Relaxed structures: PbZrF6

Films of PbZrF6 with (110) faces were cut to different thicknesses. Each has the bulk's composition, and bare surfaces. The in-plane lattice was held at the bulk's, and all atoms relaxed.

PbZrF6 (Cmme), relaxed in HSE06:
{"group": "Cmme", "cell": {"a": 7.576, "b": 11.16, "c": 5.42}, "sites": [["F", "8m", 0, 0.0729, 0.8461], ["F", "16o", 0.1876, 0.1263, 0.2554], ["Pb", "4g", 0, 0.25, 0.5232], ["Zr", "4a", 0.25, 0, 0]]}

PbZrF6 (Cmme), relaxed in r2SCAN+rVV10:
{"group": "Cmme", "cell": {"a": 7.498, "b": 11.299, "c": 5.223}, "sites": [["F", "8m", 0, 0.066, 0.8285], ["F", "16o", 0.1866, 0.1299, 0.2547], ["Pb", "4g", 0, 0.25, 0.5386], ["Zr", "4a", 0.25, 0, 0]]}

The (110) surface of PbZrF6 (Cmme), 6.2 Å film, relaxed in HSE06:
16
Lattice="5.4208 0 0 0 6.7443 0 0 0 18.4762" pbc="T T F"
F 1.392 4.119 6.554
F 1.059 1.509 6.812
F 4.232 4.335 7.024
Pb 2.599 6.107 7.362
F 4.151 1.681 7.729
Zr 0.19 3.035 7.774
F 0.816 5.09 8.82
F 1.64 2.547 9.129
F 3.781 5.943 9.347
F 4.605 3.4 9.656
F 1.27 0.064 10.747
Zr 5.23 5.455 10.702
Pb 2.822 2.383 11.115
F 1.188 4.155 11.453
F 4.362 0.237 11.664
F 4.029 4.371 11.922

The (110) surface of PbZrF6 (Cmme), 6.2 Å film, relaxed in PBEsol:
16
Lattice="5.3684 0 0 0 6.7073 0 0 0 18.4762" pbc="T T F"
F 1.372 4.113 6.537
F 1.046 1.5 6.794
F 4.168 4.338 7.04
Pb 2.551 6.106 7.386
F 4.085 1.677 7.73
Zr 0.185 3.03 7.768
F 0.824 5.047 8.818
F 1.617 2.498 9.12
F 3.751 5.946 9.356
F 4.545 3.396 9.658
F 1.283 0.059 10.746
Zr 5.184 5.413 10.708
Pb 2.817 2.338 11.09
F 1.2 4.106 11.436
F 4.323 0.236 11.682
F 3.996 4.331 11.939

The (110) surface of PbZrF6 (Cmme), 6.2 Å film, relaxed in r2SCAN:
16
Lattice="5.3338 0 0 0 6.76 0 0 0 18.4762" pbc="T T F"
F 1.334 4.123 6.521
F 1.018 1.503 6.794
F 4.094 4.326 7.069
Pb 2.525 6.145 7.376
F 4.052 1.66 7.811
Zr 0.175 3.04 7.778
F 0.81 5.084 8.792
F 1.636 2.545 9.118
F 3.698 5.965 9.358
F 4.524 3.426 9.684
F 1.282 0.089 10.666
Zr 5.158 5.47 10.698
Pb 2.809 2.365 11.1
F 1.24 4.184 11.407
F 4.316 0.246 11.682
F 4 4.387 11.955

The (110) surface of PbZrF6 (Cmme), 6.2 Å film, relaxed in r2SCAN+rVV10:
16
Lattice="5.2226 0 0 0 6.7802 0 0 0 18.4762" pbc="T T F"
F 1.338 4.195 6.515
F 0.922 1.592 6.7
F 4.028 4.513 7.078
Pb 2.456 6.263 7.431
F 3.838 1.826 7.736
Zr 0.155 3.116 7.739
F 0.928 4.976 8.858
F 1.402 2.331 9.157
F 3.82 6.205 9.32
F 4.295 3.559 9.618
Zr 5.068 5.419 10.737
F 1.385 6.709 10.741
Pb 2.767 2.273 11.045
F 1.195 4.022 11.398
F 4.301 0.163 11.777
F 3.884 4.34 11.961

The (110) surface of PbZrF6 (Cmme), 9.3 Å film, relaxed in HSE06:
24
Lattice="5.4208 0 0 0 6.7443 0 0 0 21.5907" pbc="T T F"
F 0.727 1.813 6.415
F 1.266 4.387 6.488
F 4.082 4.528 7.113
Pb 2.534 6.202 7.526
Zr 0.109 3.17 7.673
F 4.032 1.849 7.865
F 0.95 4.934 8.831
F 1.427 2.264 8.89
F 4.017 6.152 9.535
F 4.608 3.601 9.692
F 1.351 0.011 10.399
Pb 2.834 1.934 10.795
Zr 5.406 5.306 10.795
F 1.351 3.857 11.192
F 4.608 0.267 11.899
F 4.017 4.461 12.055
F 1.427 1.604 12.701
F 0.95 5.678 12.759
F 4.032 2.019 13.726
Zr 0.109 0.698 13.918
Pb 2.534 4.41 14.065
F 4.082 6.084 14.477
F 1.266 6.226 15.102
F 0.727 2.055 15.175

The (110) surface of PbZrF6 (Cmme), 9.3 Å film, relaxed in PBEsol:
24
Lattice="5.3684 0 0 0 6.7073 0 0 0 21.5907" pbc="T T F"
F 0.747 1.779 6.452
F 1.231 4.376 6.498
F 4.011 4.508 7.159
Pb 2.498 6.223 7.583
Zr 0.108 3.155 7.687
F 3.975 1.816 7.884
F 1.418 2.246 8.915
F 0.951 4.892 8.852
F 3.976 6.14 9.538
F 4.554 3.575 9.706
F 1.364 0.014 10.375
Pb 2.851 1.924 10.795
Zr 5.364 5.277 10.795
F 1.364 3.833 11.215
F 4.554 0.272 11.884
F 3.976 4.414 12.053
F 1.418 1.601 12.675
F 0.951 5.662 12.739
F 3.975 2.031 13.706
Zr 0.108 0.692 13.903
Pb 2.498 4.332 14.008
F 4.011 6.046 14.432
F 0.747 2.068 15.139
F 1.231 6.178 15.093

The (110) surface of PbZrF6 (Cmme), 9.3 Å film, relaxed in r2SCAN:
24
Lattice="5.3338 0 0 0 6.76 0 0 0 21.5907" pbc="T T F"
F 0.725 1.791 6.453
F 1.208 4.401 6.481
F 3.963 4.541 7.179
Pb 2.477 6.285 7.573
Zr 0.104 3.184 7.687
F 3.928 1.846 7.915
F 1.384 2.251 8.936
F 0.988 4.91 8.851
F 3.978 6.192 9.512
F 4.519 3.632 9.708
F 1.379 0.008 10.366
Pb 2.854 1.939 10.795
Zr 0.012 5.319 10.795
F 1.379 3.869 11.225
F 4.519 0.245 11.882
F 3.978 4.445 12.079
F 1.384 1.626 12.655
F 0.988 5.727 12.74
F 3.928 2.031 13.676
Zr 0.104 0.694 13.903
Pb 2.477 4.352 14.018
F 3.963 6.096 14.412
F 0.725 2.086 15.137
F 1.208 6.237 15.109

The (110) surface of PbZrF6 (Cmme), 9.3 Å film, relaxed in r2SCAN+rVV10:
24
Lattice="5.2226 0 0 0 6.7802 0 0 0 21.5907" pbc="T T F"
F 1.149 4.314 6.484
F 0.684 1.679 6.603
F 3.856 4.557 7.229
Pb 2.42 6.346 7.647
Zr 0.075 3.174 7.736
F 3.7 1.918 7.977
F 1.064 4.814 8.876
F 1.187 2.187 9.105
F 4.072 6.289 9.427
F 4.372 3.726 9.741
F 1.507 6.709 10.317
Pb 2.844 1.944 10.795
Zr 0.072 5.335 10.795
F 1.507 3.961 11.274
F 4.372 0.163 11.85
F 4.072 4.38 12.164
F 1.187 1.702 12.486
F 1.064 5.855 12.715
F 3.7 1.971 13.613
Zr 0.075 0.715 13.855
Pb 2.42 4.323 13.944
F 3.856 6.112 14.361
F 0.684 2.21 14.987
F 1.149 6.355 15.106

The (110) surface of PbZrF6 (Cmme), 12.5 Å film, relaxed in HSE06:
32
Lattice="5.4208 0 0 0 6.7443 0 0 0 24.7052" pbc="T T F"
F 0.783 1.806 6.408
F 1.342 4.374 6.493
F 4.161 4.535 7.083
Pb 2.599 6.188 7.501
Zr 0.165 3.162 7.667
F 4.07 1.859 7.829
F 1.454 2.216 8.894
F 1.043 4.917 8.852
F 4.104 6.15 9.482
F 4.676 3.584 9.655
F 1.447 6.713 10.478
Pb 2.863 1.908 10.791
Zr 0.022 5.302 10.795
F 1.371 3.863 11.27
F 4.608 0.286 11.825
F 4.021 4.427 11.939
F 1.4 1.563 12.766
F 0.813 5.705 12.88
F 4.05 2.128 13.436
Zr 5.399 0.688 13.91
Pb 2.558 4.082 13.914
F 3.974 6.022 14.228
F 0.745 2.406 15.05
F 1.316 6.585 15.223
F 3.967 3.775 15.811
F 4.378 1.074 15.853
F 1.351 4.132 16.876
Zr 5.256 2.829 17.038
Pb 2.822 6.547 17.204
F 1.26 1.456 17.622
F 4.079 1.617 18.212
F 4.638 4.185 18.297

The (110) surface of PbZrF6 (Cmme), 12.5 Å film, relaxed in PBEsol:
32
Lattice="5.3684 0 0 0 6.7073 0 0 0 24.7052" pbc="T T F"
F 0.794 1.775 6.455
F 1.3 4.367 6.524
F 4.088 4.524 7.141
Pb 2.553 6.205 7.582
Zr 0.153 3.145 7.694
F 3.99 1.838 7.846
F 1.405 2.163 8.94
F 1.053 4.848 8.901
F 4.085 6.153 9.493
F 4.596 3.562 9.678
F 1.478 6.648 10.491
Pb 2.87 1.915 10.799
Zr 0.025 5.266 10.813
F 1.332 3.793 11.316
F 4.579 0.309 11.825
F 3.927 4.428 11.931
F 1.442 1.529 12.774
F 0.789 5.649 12.88
F 4.037 2.165 13.389
Zr 5.343 0.692 13.892
Pb 2.498 4.043 13.907
F 3.89 6.017 14.215
F 0.772 2.395 15.027
F 1.283 6.512 15.213
F 4.316 1.11 15.804
F 3.963 3.795 15.766
F 1.379 4.12 16.86
Zr 5.216 2.813 17.011
Pb 2.816 6.46 17.123
F 1.28 1.434 17.564
F 4.068 1.59 18.181
F 4.575 4.183 18.25

The (110) surface of PbZrF6 (Cmme), 12.5 Å film, relaxed in r2SCAN:
32
Lattice="5.3338 0 0 0 6.76 0 0 0 24.7052" pbc="T T F"
F 0.656 1.746 6.481
F 1.234 4.344 6.547
F 4.005 4.554 7.164
Pb 2.475 6.216 7.624
Zr 0.076 3.139 7.723
F 3.811 1.9 7.91
F 1.101 4.758 8.948
F 1.205 2.053 9.011
F 4.15 6.229 9.439
F 4.48 3.644 9.688
F 1.556 6.595 10.503
Pb 2.826 1.915 10.765
Zr 0.019 5.291 10.831
F 1.224 3.741 11.379
F 4.595 0.344 11.794
F 3.806 4.564 11.92
F 1.528 1.441 12.786
F 0.739 5.66 12.911
F 4.11 2.264 13.327
Zr 5.314 0.713 13.874
Pb 2.508 4.09 13.94
F 3.778 6.17 14.203
F 0.853 2.36 15.017
F 1.184 6.535 15.266
F 4.128 3.952 15.694
F 4.232 1.246 15.757
F 1.523 4.105 16.795
Zr 5.258 2.866 16.982
Pb 2.858 6.549 17.081
F 1.328 1.451 17.541
F 4.1 1.66 18.158
F 4.678 4.259 18.224

The (110) surface of PbZrF6 (Cmme), 12.5 Å film, relaxed in r2SCAN+rVV10:
32
Lattice="5.2226 0 0 0 6.7802 0 0 0 24.7052" pbc="T T F"
F 0.553 1.654 6.603
F 1.155 4.276 6.622
F 3.863 4.529 7.224
Pb 2.363 6.19 7.744
Zr 0.007 3.093 7.805
F 3.558 1.928 8.015
F 1.154 4.592 9.046
F 0.964 1.928 9.166
F 4.195 6.262 9.389
F 4.291 3.706 9.729
F 1.63 6.504 10.499
Pb 2.754 1.917 10.748
Zr 0.026 5.283 10.866
F 1.118 3.676 11.482
F 4.535 0.365 11.762
F 3.635 4.678 11.918
F 1.588 1.345 12.788
F 0.687 5.658 12.943
F 4.105 2.347 13.223
Zr 5.196 0.739 13.84
Pb 2.468 4.106 13.957
F 3.593 6.298 14.206
F 0.931 2.317 14.976
F 1.027 6.541 15.316
F 4.259 4.094 15.539
F 4.068 1.431 15.659
F 1.665 4.094 16.69
Zr 5.215 2.929 16.901
Pb 2.86 6.613 16.962
F 1.36 1.494 17.481
F 4.067 1.747 18.083
F 4.669 4.369 18.102

The (110) surface of PbZrF6 (Cmme), 15.6 Å film, relaxed in HSE06:
40
Lattice="5.4208 0 0 0 6.7443 0 0 0 27.8197" pbc="T T F"
F 0.74 1.817 6.388
F 1.289 4.388 6.478
F 4.108 4.529 7.082
Pb 2.552 6.19 7.497
Zr 0.125 3.166 7.656
F 4.041 1.85 7.832
F 0.998 4.92 8.837
F 1.431 2.225 8.868
F 4.051 6.144 9.499
F 4.645 3.58 9.65
F 1.378 6.733 10.444
Pb 2.83 1.897 10.762
Zr 5.41 5.296 10.796
F 1.36 3.863 11.235
F 4.546 0.266 11.857
F 4.008 4.394 11.948
F 1.35 1.562 12.713
F 0.785 5.684 12.834
F 3.996 2.097 13.502
Zr 5.394 0.685 13.91
Pb 2.556 4.057 13.91
F 3.996 6.017 14.317
F 0.785 2.429 14.986
F 1.35 6.551 15.106
F 4.008 3.719 15.871
F 4.546 1.103 15.963
F 1.36 4.25 16.585
Zr 5.41 2.818 17.024
Pb 2.83 6.216 17.058
F 1.378 1.38 17.376
F 4.645 4.533 18.169
F 4.051 1.97 18.321
F 0.998 3.193 18.982
F 1.431 5.888 18.952
F 4.041 6.264 19.988
Zr 0.125 4.947 20.163
Pb 2.552 1.924 20.322
F 4.108 3.585 20.737
F 1.289 3.725 21.341
F 0.74 6.296 21.431

The (110) surface of PbZrF6 (Cmme), 15.6 Å film, relaxed in PBEsol:
40
Lattice="5.3684 0 0 0 6.7073 0 0 0 27.8197" pbc="T T F"
F 0.765 1.799 6.439
F 1.26 4.392 6.511
F 4.043 4.524 7.144
Pb 2.518 6.219 7.576
Zr 0.125 3.161 7.687
F 3.984 1.829 7.856
F 1.415 2.206 8.913
F 0.999 4.883 8.882
F 4.011 6.144 9.523
F 4.58 3.56 9.679
F 1.387 6.701 10.458
Pb 2.842 1.912 10.788
Zr 5.362 5.268 10.815
F 1.354 3.827 11.272
F 4.495 0.269 11.876
F 3.954 4.365 11.963
F 1.353 1.562 12.719
F 0.787 5.65 12.84
F 3.948 2.1 13.493
Zr 5.339 0.681 13.91
Pb 2.492 4.034 13.91
F 3.948 5.969 14.327
F 0.787 2.419 14.98
F 1.353 6.507 15.101
F 4.495 1.093 15.944
F 3.954 3.704 15.857
F 1.354 4.242 16.548
Zr 5.362 2.8 17.005
Pb 2.842 6.157 17.031
F 1.387 1.368 17.362
F 4.58 4.509 18.141
F 4.011 1.925 18.296
F 0.999 3.186 18.938
F 1.415 5.862 18.907
F 3.984 6.24 19.964
Zr 0.125 4.908 20.133
Pb 2.518 1.85 20.243
F 4.043 3.544 20.675
F 1.26 3.677 21.309
F 0.765 6.27 21.381

The (110) surface of PbZrF6 (Cmme), 15.6 Å film, relaxed in r2SCAN:
40
Lattice="5.3338 0 0 0 6.76 0 0 0 27.8197" pbc="T T F"
F 0.723 1.821 6.431
F 1.239 4.424 6.485
F 3.995 4.582 7.141
Pb 2.486 6.291 7.555
Zr 0.109 3.205 7.675
F 3.913 1.887 7.877
F 1.355 2.22 8.926
F 1.027 4.915 8.867
F 4.012 6.225 9.488
F 4.526 3.647 9.662
F 1.405 0 10.432
Pb 2.84 1.938 10.761
Zr 0.006 5.329 10.804
F 1.356 3.87 11.256
F 4.459 0.263 11.872
F 3.956 4.411 11.978
F 1.348 1.585 12.696
F 0.826 5.728 12.822
F 3.939 2.119 13.495
Zr 5.322 0.686 13.91
Pb 2.486 4.066 13.91
F 3.939 6.014 14.325
F 0.826 2.404 14.998
F 1.348 6.547 15.124
F 3.956 3.721 15.842
F 4.459 1.109 15.948
F 1.356 4.263 16.564
Zr 0.006 2.804 17.016
Pb 2.84 6.194 17.058
F 1.405 1.372 17.388
F 4.526 4.485 18.158
F 4.012 1.907 18.332
F 1.355 5.912 18.894
F 1.027 3.217 18.953
F 3.913 6.245 19.943
Zr 0.109 4.927 20.145
Pb 2.486 1.841 20.264
F 3.995 3.55 20.678
F 1.239 3.708 21.335
F 0.723 6.311 21.389

The (110) surface of PbZrF6 (Cmme), 15.6 Å film, relaxed in r2SCAN+rVV10:
40
Lattice="5.2226 0 0 0 6.7802 0 0 0 27.8197" pbc="T T F"
F 1.223 4.378 6.527
F 0.663 1.762 6.554
F 3.923 4.661 7.164
Pb 2.408 6.34 7.629
Zr 0.071 3.221 7.728
F 3.666 2.006 7.917
F 1.098 4.827 8.925
F 1.116 2.14 9.088
F 4.085 6.362 9.428
F 4.329 3.783 9.66
F 1.53 6.697 10.442
Pb 2.811 1.971 10.749
Zr 0.031 5.365 10.817
F 1.304 3.853 11.308
F 4.376 0.268 11.865
F 3.881 4.455 12.004
F 1.356 1.579 12.677
F 0.86 5.773 12.824
F 3.877 2.133 13.486
Zr 0.012 0.688 13.91
Pb 2.419 4.078 13.91
F 3.877 6.023 14.334
F 0.86 2.383 14.995
F 1.356 6.577 15.142
F 3.881 3.701 15.816
F 4.376 1.109 15.954
F 1.304 4.304 16.511
Zr 0.031 2.791 17.002
Pb 2.811 6.186 17.07
F 1.53 1.459 17.377
F 4.329 4.373 18.159
F 4.085 1.795 18.392
F 1.116 6.017 18.732
F 1.098 3.329 18.895
F 3.666 6.15 19.903
Zr 0.071 4.936 20.091
Pb 2.408 1.817 20.19
F 3.923 3.496 20.656
F 1.223 3.778 21.292
F 0.663 6.395 21.266
